Relaxed structures: MnCo3B2

One point defect at a time was put into MnCo3B2: B vacancy; Co-on-B antisite; Mn-on-Co antisite (next to 4 B, 7 Co and 4 Mn). The perfect cell has 36 atoms. Its lattice was held, and the atoms relaxed.

MnCo3B2 (Fmm2), spin-polarized, relaxed in PBEsol:
{"group": "Fmm2", "cell": {"a": 4.149, "b": 7.134, "c": 6.95}, "sites": [["B", "8b", 0.25, 0.25, 0.2525], ["Co", "4a", 0, 0, 0.3322], ["Co", "8c", 0, 0.1645, 0.9996], ["Mn", "4a", 0, 0, 0.6637]]}

A neutral B vacancy in MnCo3B2 (Fmm2), 36-atom cell, spin-polarized, relaxed in PBEsol:
{"group": "C2", "cell": {"a": 12.446, "b": 6.95, "c": 7.134, "beta": 90.0}, "sites": [["B", "2a", 0, 0.0024, 0], ["B", "2a", 0, 0.5019, 0], ["B", "2b", 0, 0.003, 0.5], ["B", "4c", 0.1651, 0.5018, 0.0023], ["B", "4c", 0.1654, 0.0021, 0.9996], ["B", "4c", 0.1678, 0.0022, 0.5], ["B", "4c", 0.1687, 0.5028, 0.5026], ["Co", "4c", 0.0826, 0.7486, 0.0879], ["Co", "4c", 0.0827, 0.0844, 0.251], ["Co", "4c", 0.0829, 0.2506, 0.9135], ["Co", "4c", 0.0836, 0.7491, 0.4185], ["Co", "4c", 0.0839, 0.249, 0.5832], ["Co", "4c", 0.0851, 0.5821, 0.7505], ["Co", "4c", 0.2494, 0.582, 0.2489], ["Co", "4c", 0.2497, 0.2488, 0.0847], ["Co", "4c", 0.2499, 0.2498, 0.4133], ["Mn", "4c", 0.08, 0.4177, 0.2602], ["Mn", "4c", 0.083, 0.9116, 0.7483], ["Mn", "4c", 0.2497, 0.9127, 0.2483]]}

A neutral B vacancy in MnCo3B2 (Fmm2), 36-atom cell, spin-polarized, relaxed in r2SCAN (doubtful):
{"group": "C2", "cell": {"a": 12.572, "b": 7.083, "c": 7.174, "beta": 90.0}, "sites": [["B", "2a", 0, 0.5073, 0], ["B", "2b", 0, 0.0035, 0.5], ["B", "2b", 0, 0.5052, 0.5], ["B", "4c", 0.1631, 0.003, 0.5026], ["B", "4c", 0.1641, 0.5047, 0.5], ["B", "4c", 0.1676, 0.5041, 0.9995], ["B", "4c", 0.1705, 0.0051, 0.0036], ["Co", "4c", 0.0819, 0.2505, 0.9203], ["Co", "4c", 0.0825, 0.2493, 0.5863], ["Co", "4c", 0.0831, 0.579, 0.7503], ["Co", "4c", 0.0831, 0.7526, 0.4167], ["Co", "4c", 0.0845, 0.749, 0.0833], ["Co", "4c", 0.0863, 0.0803, 0.2502], ["Co", "4c", 0.2492, 0.0768, 0.7482], ["Co", "4c", 0.2499, 0.2501, 0.418], ["Co", "4c", 0.2499, 0.2522, 0.0833], ["Mn", "4c", 0.0793, 0.9149, 0.7628], ["Mn", "4c", 0.0829, 0.4102, 0.2492], ["Mn", "4c", 0.2495, 0.4087, 0.7469]]}

A neutral Co-on-B antisite in MnCo3B2 (Fmm2), 36-atom cell, spin-polarized, relaxed in PBEsol:
36
Lattice="0 0 -6.9501 -6.2229 0 3.475 0 7.1335 0" pbc="T T T"
Mn -0.008 3.571 -5.817
B -3.111 1.783 -5.2
B -1.007 1.773 -5.204
B -1.042 5.348 -5.19
Co -3.111 5.35 -5.193
Co -0.014 0.011 -4.638
Co -2.025 3.446 -4.613
Co -2.076 1.17 -3.471
Co -4.147 2.396 -3.471
Co -4.199 4.718 -3.345
Co -2.024 5.982 -3.345
Mn -4.15 0.001 -2.35
Mn -2.073 3.566 -2.35
B -5.193 1.78 -1.727
B -3.111 1.783 -1.725
B -1.03 1.787 -1.727
B -0.961 5.343 -1.721
B -5.262 5.357 -1.721
B -3.111 5.35 -1.719
Co -2.066 0.032 -1.151
Co -4.157 3.535 -1.151
Co -2.024 4.713 -0.124
Co -4.199 5.988 -0.124
Co -4.144 1.172 -0.02
Co -0.005 1.194 -0.002
Co -6.218 2.373 -0.002
Co -2.079 2.395 -0.02
Co -6.22 4.711 -0.003
Co -0.003 5.989 -0.003
Mn -2.062 0.055 1.12
Mn -4.161 3.512 1.12
Mn -6.215 7.13 1.133
B -5.216 1.794 1.746
B -5.181 5.353 1.76
Co -4.198 0.12 2.337
Co -6.209 3.556 2.312

A neutral Co-on-B antisite in MnCo3B2 (Fmm2), 36-atom cell, spin-polarized, relaxed in r2SCAN (doubtful):
36
Lattice="0 0 -7.0826 -6.2858 0 3.5413 0 7.1735 0" pbc="T T T"
Co -0.001 1.198 -7.074
B -3.143 1.793 -5.268
B -0.973 1.784 -5.272
Co -3.143 5.38 -5.292
B -0.996 5.401 -5.278
Co -2.041 3.482 -4.751
Co -2.092 1.185 -3.536
Co -4.194 2.401 -3.536
Co -4.239 4.768 -3.447
Co -2.047 5.992 -3.447
Mn -4.186 0 -2.414
Mn -0.011 0.012 -2.404
Mn -6.275 3.575 -2.404
Mn -2.1 3.587 -2.414
B -5.221 1.795 -1.736
B -3.143 1.793 -1.743
B -1.065 1.792 -1.736
B -5.289 5.387 -1.736
B -3.143 5.38 -1.728
B -0.997 5.374 -1.736
Co -6.272 0.01 -1.212
Co -2.098 0.004 -1.209
Co -4.187 3.583 -1.209
Co -0.014 3.577 -1.212
Co -2.062 4.751 -0.063
Co -4.224 6.009 -0.063
Co -4.19 1.195 -0.007
Co -6.284 2.388 0.008
Co -2.096 2.392 -0.007
Co -6.282 4.771 -0.002
Co -0.004 5.99 -0.002
Mn -2.04 0.089 1.118
Mn -4.245 3.497 1.118
B -5.312 1.803 1.811
B -5.289 5.359 1.805
Co -4.244 0.105 2.332

A neutral Mn-on-Co antisite (next to 4 B, 7 Co and 4 Mn) in MnCo3B2 (Fmm2), 36-atom cell, spin-polarized, relaxed in PBEsol:
36
Lattice="0 0 -6.9501 -6.2229 0 3.475 0 7.1335 0" pbc="T T T"
Mn 0 3.566 -5.812
B -3.116 1.787 -5.189
B -1.041 1.781 -5.196
B -3.111 5.351 -5.202
B -1.043 5.354 -5.198
Co -2.075 3.568 -4.64
Co -4.149 7.123 -4.63
Co -0.002 7.132 -4.637
Co -2.074 1.174 -3.476
Co -4.149 2.401 -3.484
Co -4.149 4.742 -3.479
Co -0.001 4.739 -3.482
Co -2.076 5.961 -3.478
Mn -4.149 0.002 -2.337
Mn -2.075 3.566 -2.337
B -5.171 1.784 -1.732
B -3.126 1.784 -1.732
B -1.033 1.781 -1.721
B -5.176 5.349 -1.717
B -3.121 5.349 -1.717
B -1.031 5.354 -1.723
Co -4.149 3.563 -1.164
Co -2.073 7.132 -1.162
Mn -4.149 1.161 0.016
Co 0 1.174 -0.001
Co -6.22 2.385 -0.006
Co -2.077 2.385 -0.006
Co -2.073 4.739 -0.007
Co -4.149 5.969 0
Mn -6.217 0.009 1.137
Mn -2.08 0.009 1.137
Mn -4.149 3.563 1.136
B -5.186 5.351 1.748
B -5.181 1.787 1.761
Co -6.222 3.568 2.31
Co -6.221 5.961 3.472

A neutral Mn-on-Co antisite (next to 4 B, 7 Co and 4 Mn) in MnCo3B2 (Fmm2), 36-atom cell, spin-polarized, relaxed in r2SCAN (doubtful):
36
Lattice="0 0 -7.0826 -6.2858 0 3.5413 0 7.1735 0" pbc="T T T"
Co -0.007 1.194 -7.075
Co 0 5.976 -7.08
Mn -2.059 7.153 -5.92
B -3.094 1.797 -5.267
B -1.046 1.805 -5.274
B -3.172 5.382 -5.281
B -1.028 5.374 -5.268
Co -2.086 3.601 -4.752
Co -4.191 2.398 -3.559
Co -2.088 1.194 -3.534
Co -4.191 4.78 -3.539
Co -0.003 4.783 -3.532
Co -2.096 5.976 -3.539
Mn -6.284 3.596 -2.408
Mn -2.097 3.596 -2.408
Mn -4.191 7.167 -2.448
Mn -0.036 7.153 -2.378
B -5.26 1.797 -1.783
B -3.121 1.797 -1.783
B -1.049 1.805 -1.732
B -5.226 5.378 -1.728
B -3.155 5.378 -1.728
B -1.067 5.374 -1.727
Co -6.254 0.02 -1.199
Co -2.127 0.02 -1.199
Co -4.191 3.572 -1.217
Co -0.009 3.601 -1.211
Mn -4.191 1.157 -0.004
Co -6.274 2.397 0.02
Co -2.107 2.397 0.02
Co -2.092 4.783 0.009
Co -4.191 5.938 0.011
Mn -4.191 3.582 1.153
B -5.287 1.797 1.816
B -5.209 5.382 1.801
Co -4.191 0.028 2.294
